ZrHfGa6 (P4/mmm)

This crystal was derived from ScHfGa6 (P4/mmm) by replacing Sc by Zr.

Structure relaxed by r2SCAN in our DFT code. Relaxed separately: the hybrid HSE06 (our DFT code) and PBEsol (our DFT code).

Computing times, on virtual CPUs of a shared AMD EPYC server
Method | k-points | One run
r2SCAN (our DFT code) | 9×9×5 | 78 s on 1 CPU
PBEsol (our DFT code) | 9×9×5 | 30 s on 1 CPU
MS2 (GPAW) | 9×9×5 | not given
HSE06 (our DFT code) | 7×7×4 | 47 s on 4 CPUs
One run is the wall time to compute the 8-atom cell from scratch, at fixed geometry with those k-points, plus any analysis of its bands, orbitals and charges, which differs between methods.

The resistivity is only the part that phonons cause in a perfect, ordered crystal, by the Boltzmann equation with harmonic phonons and no thermal expansion. In tests, half of 74 compounds measured 1.1 to 2 times r2SCAN's value, or 1.2 to 2.1 times PBEsol's, in part from their defects. A quarter measured more, carbides often several times as much, and a few about a third less than was computed. Spin-orbit coupling is left out, and can matter with Hf: in tests with Ta, W, Re, Ir and Pt, leaving it out put the resistivity 4 to 36% low. The mean over directions is the inverse of the mean conductivity, and is near a polycrystal's value. HSE06 tends to make a metal's bands too wide and its moments too large, so a GGA is often nearer to measurement.

data_ZrHfGa6
_symmetry_space_group_name_H-M 'P4/mmm'
_symmetry_Int_Tables_number 123
_cell_length_a 4.045
_cell_length_b 4.045
_cell_length_c 8.29
_cell_angle_alpha 90
_cell_angle_beta 90
_cell_angle_gamma 90
loop_
_atom_site_label
_atom_site_fract_x
_atom_site_fract_y
_atom_site_fract_z
Zr1 0 0 0
Ga1 0.5 0.5 0
Ga2 0.5 0.5 0.5
Ga3 0 0.5 0.2521
Hf1 0 0 0.5

Property | Method and value
Formation energy (eV/atom) | r2SCAN gives −0.422, HSE06 gives −0.454, PBEsol gives −0.459
Volume per atom (Å³) | r2SCAN gives 16.96, HSE06 gives 17.10, PBEsol gives 16.68
Resistivity from phonons at 300 K (mean over directions), in μΩ cm | r2SCAN gives 13.6, PBEsol gives 12.3
Bulk modulus (GPa) | PBEsol gives 106

It has no band gap in r2SCAN. It has none in HSE06 either. Local-orbital vdW-DF2 in the program SIESTA disagrees on the formation energy, giving −0.151 eV/atom.

At 0 K, r2SCAN finds no imaginary vibration in a supercell of 144 atoms.